Relaxed structures from a DFT study of La on Be's site in BeO (P63mc)

They can include metastable forms and reference structures, such as a clean host or a free molecule. Learned potentials proposed many of the starting structures, and made any amorphous part.

A periodic cell (Be51LaO52, charge -3), relaxed in DD-RSH-CAM:
104
Lattice="6.7271 6.991 0 -2.6908 9.3213 0 4.0363 2.3303 8.741" pbc="T T T"
Be 1.405 4.08 0.065
Be 5.33 11.098 0.066
O -1.349 8.554 1.642
O 1.34 8.559 1.644
O 0.003 10.852 1.648
O 2.702 10.878 1.635
O 4.021 13.247 1.636
O 1.357 3.938 1.699
O 4.028 3.873 1.653
O 0.005 6.221 1.651
O 2.713 6.245 1.666
O 5.365 6.225 1.663
O 4.032 8.555 1.66
O 5.362 10.933 1.701
O 6.722 8.612 2.03
Be 2.677 3.1 2.173
Be 4.035 5.428 2.216
Be 1.358 5.48 2.216
Be -0.001 7.783 2.188
Be 2.693 7.789 2.194
Be 1.353 10.106 2.18
Be 4.04 10.116 2.187
Be 2.696 12.429 2.157
Be 5.375 12.473 2.201
Be 4.026 14.789 2.186
Be 5.376 7.795 2.259
Be -1.352 10.115 2.259
Be 6.72 10.161 2.289
O 2.639 3.085 3.772
O 1.357 5.481 3.831
O 0.009 7.787 3.801
O 2.694 7.802 3.82
O 1.351 10.105 3.81
O 4.053 10.1 3.822
O 2.733 12.406 3.752
O 5.385 12.457 3.809
O 4.027 14.78 3.813
O 4.032 5.41 3.858
O 5.342 7.77 3.876
O 8.085 7.755 3.865
O 6.71 10.177 3.894
Be 4.044 13.23 4.336
Be 4.035 3.767 4.35
Be 1.338 3.932 4.365
Be 2.696 6.245 4.393
Be 5.376 6.226 4.404
Be 1.334 8.557 4.368
Be 4.034 8.558 4.399
Be 6.73 8.569 4.36
Be -0.009 10.863 4.388
Be 2.699 10.863 4.364
Be 5.372 10.919 4.393
Be 6.726 13.241 4.413
Be 5.379 15.538 4.432
O 4.045 3.3 5.783
O 8.049 10.882 5.944
O 4.04 13.169 5.916
O 2.693 6.383 5.968
O 5.403 6.364 5.981
O 1.333 8.571 5.992
O 4.06 8.564 6.032
O 6.742 8.601 6.009
O 2.749 10.725 5.967
O 5.375 10.901 6.021
O 6.619 13.292 5.955
O 5.442 15.575 5.977
O 6.665 17.759 5.984
Be 2.619 3.057 6.448
Be 2.768 12.356 6.431
Be 8.052 7.694 6.526
Be 2.648 7.843 6.548
Be 5.434 7.831 6.548
Be 1.322 10.109 6.497
Be 6.736 10.152 6.531
Be 5.414 12.494 6.511
Be 6.668 14.757 6.498
Be 4.062 10.081 6.558
Be 6.044 5.099 6.742
Be 4.047 5.718 6.715
Be 8.781 12.117 6.749
O 3.188 12.094 8.04
O 8.912 9.779 8.066
O 8.004 7.632 8.221
O 2.577 7.94 8.209
O 5.501 7.899 8.213
O 4.089 9.99 8.219
O 6.638 10.154 8.205
O 5.514 12.449 8.201
O 6.715 14.767 8.209
O 8.035 17.164 8.191
O 6.655 5.374 8.286
O 4.035 6.179 8.275
O 8.165 12.433 8.276
La 4.043 3.949 8.397
Be 9.284 8.447 8.726
Be 4.064 8.511 8.726
Be 6.776 8.602 8.727
Be 2.788 10.77 8.719
Be 7.967 10.842 8.736
Be 5.359 10.889 8.718
Be 4.16 13.123 8.728
Be 6.801 13.213 8.691
Be 5.329 15.461 8.707
Be 8.005 15.622 8.719

A periodic cell (Be51LaO52, charge -4, net moment 1 μB), relaxed in DD-RSH-CAM:
104
Lattice="6.7271 6.991 0 -2.6908 9.3213 0 4.0363 2.3303 8.741" pbc="T T T"
Be 1.388 4.068 0.024
Be 5.243 6.108 0.022
Be -1.243 8.441 0.014
Be 3.894 8.509 0.05
Be 0.141 10.787 0.017
Be 5.349 11.073 0.039
O 4.025 3.874 1.628
O 0.009 6.221 1.649
O 2.71 10.866 1.609
O 4.05 13.241 1.613
O 1.326 3.935 1.655
O 5.378 6.202 1.709
O 2.705 6.254 1.652
O -1.346 8.537 1.694
O 1.333 8.565 1.653
O 4.015 8.57 1.721
O 0.011 10.854 1.668
O 5.368 10.918 1.692
Be 2.644 3.094 2.113
O 6.722 8.547 2.149
Be 2.729 12.42 2.088
Be 4.03 5.446 2.182
Be 1.353 5.474 2.198
Be 0.002 7.781 2.205
Be 2.679 7.797 2.213
Be 1.359 10.116 2.192
Be 4.033 10.12 2.215
Be 5.386 12.463 2.196
Be 4.036 14.774 2.211
Be 5.353 7.765 2.316
Be -1.327 10.087 2.32
Be 6.711 10.133 2.295
O 2.799 12.418 3.636
O 2.57 3.099 3.668
O 4.021 5.433 3.797
O 1.351 5.48 3.813
O 0.019 7.791 3.818
O 2.678 7.805 3.836
O 1.356 10.127 3.817
O 4.043 10.115 3.845
O 5.4 12.458 3.802
O 4.037 14.782 3.832
O 5.315 7.758 3.918
O 8.12 7.755 3.914
O 6.694 10.185 3.896
Be 4.035 3.802 4.076
Be 4.048 13.223 4.327
Be 1.33 3.928 4.357
Be 2.682 6.24 4.388
Be 5.372 6.213 4.412
Be 1.334 8.581 4.394
Be 4.017 8.57 4.419
Be 6.733 8.566 4.353
Be 0.022 10.925 4.422
Be 2.67 10.931 4.399
Be 5.364 10.922 4.405
Be 6.729 13.241 4.415
Be 5.395 15.545 4.458
O 4.063 3.282 5.413
O 8.051 10.866 5.929
O 4.032 13.148 5.903
O 2.687 6.347 5.958
O 5.398 6.327 5.98
O 9.377 8.49 6.022
O 1.34 8.582 6.011
O 4.048 8.562 6.041
O 6.734 8.592 6.011
O 2.737 10.752 5.995
O 5.374 10.9 6.024
O 6.609 13.298 5.953
O 5.464 15.596 5.997
Be 2.863 3.196 6.372
Be 2.558 12.532 6.398
Be 8.078 7.731 6.532
Be 2.652 7.818 6.544
Be 5.423 7.808 6.54
Be 6.752 10.148 6.528
Be 5.392 12.494 6.505
Be 6.683 14.765 6.503
Be 4.04 10.104 6.564
Be 1.334 10.177 6.552
Be 6.054 5.053 6.734
Be 4.05 5.552 6.671
Be 8.778 12.055 6.743
O 4.036 6.129 8.195
O 8.004 7.625 8.217
O 2.594 7.917 8.209
O 5.493 7.89 8.209
O 4.078 9.981 8.221
O 6.607 10.165 8.201
O 3.207 12.105 8.211
O 5.525 12.457 8.192
O 6.727 14.763 8.211
O 8.039 17.149 8.241
O 6.655 5.368 8.275
O 8.874 9.788 8.299
O 8.174 12.419 8.275
La 4.034 3.924 8.531
Be 4.066 8.513 8.719
Be 6.783 8.616 8.709
Be 5.331 10.903 8.708
Be 6.814 13.203 8.671
Be 5.327 15.458 8.68
Be 8.025 15.617 8.715

A periodic cell (Be51LaO52, charge -5), relaxed in DD-RSH-CAM:
104
Lattice="6.7271 6.991 0 -2.6908 9.3213 0 4.0363 2.3303 8.741" pbc="T T T"
Be 5.354 11.056 0.011
Be 5.233 6.1 0.088
Be -1.224 8.44 0.075
Be 3.877 8.516 0.079
Be 0.171 10.798 0.051
O 1.313 3.927 1.628
O 4.014 3.876 1.62
O 0.014 6.22 1.639
O 2.701 6.252 1.645
O 2.719 10.859 1.597
O 4.078 13.24 1.584
O -1.341 8.53 1.731
O 1.33 8.572 1.659
O 3.997 8.576 1.744
O 0.023 10.872 1.694
O 5.386 10.907 1.666
O 5.375 6.178 1.753
Be 2.759 12.414 2.03
Be 2.626 3.101 2.11
O 6.717 8.531 2.142
Be 4.021 5.449 2.175
Be 1.347 5.472 2.186
Be 0.009 7.781 2.219
Be 2.674 7.803 2.222
Be 1.371 10.127 2.219
Be 5.394 12.45 2.181
Be 4.043 14.756 2.223
Be 5.34 7.76 2.325
Be -1.323 10.085 2.332
Be 4.037 10.117 2.25
Be 6.703 10.123 2.299
O 2.85 12.458 3.545
O 2.542 3.131 3.659
O 4.017 5.433 3.791
O 1.344 5.49 3.795
O 0.012 7.79 3.81
O 2.682 7.798 3.827
O 4.113 10.074 3.824
O 1.327 10.15 3.833
O 5.407 12.449 3.785
O 4.052 14.775 3.84
O 5.324 7.739 3.923
O 8.102 7.758 3.92
O 6.692 10.171 3.885
Be 4.035 3.84 3.952
Be 4.062 13.209 4.311
Be 1.296 3.942 4.365
Be 2.671 6.244 4.38
Be 5.39 6.207 4.407
Be 1.34 8.581 4.433
Be 4.016 8.592 4.408
Be 6.721 8.564 4.367
Be -0.015 10.919 4.429
Be 5.339 10.895 4.397
Be 6.72 13.24 4.413
Be 5.404 15.542 4.466
Be 2.373 11.189 4.565
O 1.494 12.449 5.204
O 2.718 6.287 5.944
O 7.932 10.925 5.905
O 4.026 13.126 5.895
O 6.569 13.287 5.941
O 5.413 6.304 5.973
O 1.342 8.426 5.966
O 4.052 8.537 6.037
O 9.352 8.546 6.01
O 6.721 8.588 6.015
O 2.746 10.736 6.042
O 5.344 10.879 6.024
O 5.474 15.612 5.999
Be 3.143 3.17 6.335
Be 2.51 12.492 6.411
Be 8.098 7.749 6.532
Be 2.635 7.788 6.512
Be 5.417 7.794 6.531
Be 6.725 10.16 6.523
Be 5.38 12.471 6.493
Be 6.718 14.763 6.462
Be 4.053 5.515 6.614
Be 4.024 10.075 6.558
Be 6.06 5.017 6.714
Be 8.778 11.965 6.692
Be 1.343 10.794 6.84
O 4.036 6.086 8.141
O 8.009 7.623 8.216
O 2.608 7.898 8.197
O 5.488 7.875 8.207
O 4.073 9.973 8.231
O 6.596 10.164 8.203
O 5.538 12.459 8.187
O 6.736 14.757 8.209
O 6.654 5.359 8.263
O 3.242 12.108 8.332
O 8.194 12.397 8.254
O 8.04 17.169 8.329
O 8.851 9.78 8.446
La 4.03 3.903 8.538
Be 5.416 6.381 8.739
Be 4.063 8.509 8.709
Be 6.786 8.62 8.699
Be 5.32 10.908 8.705
Be 6.832 13.193 8.655
Be 5.335 15.452 8.654
Be 8.04 15.614 8.681

A periodic cell (Be51LaO52, charge -1, net moment 2 μB), relaxed in DD-RSH-CAM:
104
Lattice="6.7271 6.991 0 -2.6908 9.3213 0 4.0363 2.3303 8.741" pbc="T T T"
Be 2.764 10.881 0.006
Be 5.36 11.049 0.002
Be 1.309 13.139 0.003
Be 3.994 13.273 0.004
O 1.349 3.898 1.659
O 4.029 3.864 1.655
O 0.003 6.206 1.652
O 2.702 6.227 1.655
O 5.362 6.211 1.659
O -1.338 8.538 1.653
O 1.332 8.547 1.653
O 4.027 8.546 1.653
O 0.01 10.857 1.655
O 2.711 10.876 1.656
O 5.384 10.898 1.661
O 4.025 13.225 1.655
O 6.724 8.555 2.099
Be 2.682 3.093 2.181
Be 1.352 5.447 2.186
Be 4.029 5.427 2.192
Be 0 7.761 2.192
Be 2.684 7.776 2.188
Be 1.355 10.094 2.185
Be 4.052 10.098 2.183
Be 2.693 12.427 2.183
Be 5.381 12.443 2.19
Be 4.03 14.774 2.179
Be 5.365 7.766 2.273
Be -1.338 10.086 2.272
Be 6.725 10.122 2.278
O 2.674 3.093 3.82
O 4.029 5.427 3.826
O 1.353 5.451 3.821
O 0.004 7.758 3.839
O 2.681 7.779 3.829
O 1.357 10.091 3.819
O 4.05 10.09 3.83
O 2.704 12.42 3.812
O 5.389 12.44 3.827
O 4.035 14.765 3.821
O 5.331 7.743 3.904
O 8.114 7.726 3.902
O 6.719 10.16 3.905
Be 6.728 8.547 4.338
Be 2.699 10.861 4.345
Be 4.047 13.213 4.344
Be 1.343 3.905 4.373
Be 4.034 3.865 4.37
Be 2.689 6.225 4.354
Be 5.375 6.203 4.378
Be 1.34 8.548 4.37
Be 4.023 8.539 4.393
Be 0.011 10.858 4.373
Be 5.373 10.894 4.391
Be 6.739 13.204 4.372
Be 5.384 15.515 4.394
O 4.049 3.842 5.948
O 5.416 6.229 5.991
O 2.668 6.258 5.971
O 4.031 8.54 6.031
O 9.406 8.498 5.982
O 1.328 8.559 6.013
O 6.733 8.553 6.017
O 2.699 10.821 5.964
O 5.363 10.883 6.029
O 8.039 10.901 5.983
O 4.091 13.21 5.961
O 6.754 13.207 6.015
O 5.375 15.503 6.029
Be 4.033 5.563 6.544
Be 9.313 10.041 6.514
Be 1.336 10.127 6.546
Be 6.71 10.105 6.548
Be 2.8 12.366 6.484
Be 8.056 7.735 6.55
Be 2.668 7.799 6.559
Be 5.399 7.78 6.552
Be 4.036 10.081 6.563
Be 5.42 12.434 6.555
Be 8.118 12.423 6.556
Be 4.011 14.725 6.556
Be 6.727 14.754 6.559
O 3.22 12.123 8.035
O 4.035 6.069 8.084
O 8.886 9.793 8.06
O 6.691 5.378 8.218
O 8.007 7.631 8.21
O 2.599 7.9 8.21
O 5.466 7.861 8.205
O 4.072 9.991 8.21
O 6.612 10.125 8.203
O 5.532 12.442 8.21
O 8.136 12.432 8.217
O 6.727 14.761 8.215
O 8.044 17.153 8.21
La 4.036 3.886 8.503
Be 5.415 6.363 8.74
Be 9.282 8.45 8.736
Be 4.056 8.518 8.732
Be 6.746 8.579 8.733
Be 2.796 10.783 8.729
Be 7.933 10.835 8.73
Be 5.349 10.873 8.734
Be 4.184 13.136 8.731

A periodic cell (Be51LaO52, charge -2, atomic moments summing to 0.6 μB), relaxed in r2SCAN:
104
Lattice="6.7271 6.991 0 -2.6908 9.3213 0 4.0363 2.3303 8.741" pbc="T T T"
Be -1.261 8.452 0.013
Be 3.841 8.51 0.036
Be 0.142 10.813 0.008
Be 5.224 6.065 0.055
O 4.022 3.85 1.65
O 1.345 3.872 1.645
O -0.004 6.193 1.648
O 2.684 6.221 1.639
O 1.312 8.542 1.649
O 5.395 10.875 1.64
O 4.028 13.203 1.648
O 5.358 6.191 1.685
O -1.344 8.531 1.667
O 4.001 8.548 1.675
O 0.004 10.86 1.671
O 2.708 10.864 1.651
O 6.699 8.514 2.029
Be 2.687 3.086 2.207
Be 1.341 5.427 2.178
Be 4.013 5.426 2.179
Be -0.008 7.749 2.199
Be 2.66 7.771 2.193
Be 1.346 10.084 2.197
Be 4.049 10.093 2.186
Be 2.696 12.415 2.179
Be 5.378 12.425 2.184
Be 4.028 14.75 2.186
Be 5.34 7.75 2.278
Be -1.349 10.074 2.265
Be 6.725 10.092 2.259
O 1.348 5.428 3.812
O 4.021 5.474 3.774
O -0.01 7.737 3.825
O 2.676 7.778 3.811
O 1.343 10.081 3.819
O 4.056 10.087 3.817
O 2.713 12.406 3.79
O 5.391 12.417 3.819
O 4.033 14.749 3.821
O 2.705 3.099 3.854
O 8.089 7.721 3.885
O 5.331 7.756 3.893
O 6.731 10.131 3.889
Be 2.677 6.229 4.334
Be 2.688 10.848 4.339
Be 1.366 3.879 4.399
Be 4.089 3.932 4.36
Be 5.388 6.213 4.371
Be 1.33 8.536 4.418
Be 4.011 8.541 4.391
Be 6.723 8.54 4.364
Be 0.002 10.84 4.395
Be 5.376 10.879 4.391
Be 4.044 13.193 4.369
Be 6.738 13.186 4.383
Be 5.386 15.498 4.391
O 4.356 4.184 5.843
O 2.68 6.245 5.94
O 2.725 10.827 5.925
O 5.486 6.322 5.978
O 1.322 8.437 5.976
O 9.301 8.437 5.973
O 4.026 8.538 6.023
O 6.727 8.565 6.024
O 5.355 10.868 6.021
O 8.04 10.862 6.007
O 4.131 13.197 5.973
O 6.76 13.156 6.016
O 5.379 15.469 6.018
Be 4.083 5.618 6.414
Be 8.037 7.679 6.55
Be 2.631 7.807 6.528
Be 4.003 10.081 6.547
Be 2.677 12.362 6.484
Be 8.146 12.387 6.543
Be 4.034 14.712 6.523
Be 6.763 14.741 6.532
Be 5.401 7.811 6.554
Be 6.695 10.107 6.553
Be 5.414 12.423 6.556
Be 9.243 9.904 6.682
Be 1.299 10.792 6.751
O 4.053 6.004 8.011
O 3.217 12.142 8.098
O 6.673 5.36 8.2
O 7.984 7.582 8.21
O 2.609 7.868 8.203
O 5.446 7.852 8.212
O 8.787 9.74 8.222
O 4.038 9.982 8.204
O 6.559 10.132 8.201
O 5.532 12.44 8.217
O 8.145 12.407 8.216
O 6.728 14.739 8.211
O 8.029 17.148 8.286
La 3.98 3.851 8.421
Be 5.418 6.333 8.715
Be 4.041 8.508 8.724
Be 6.742 8.58 8.722
Be 5.302 10.881 8.726
Be 6.805 13.203 8.739
Be 9.41 13.345 8.712
Be 5.34 15.433 8.733
Be 8.032 15.59 8.713
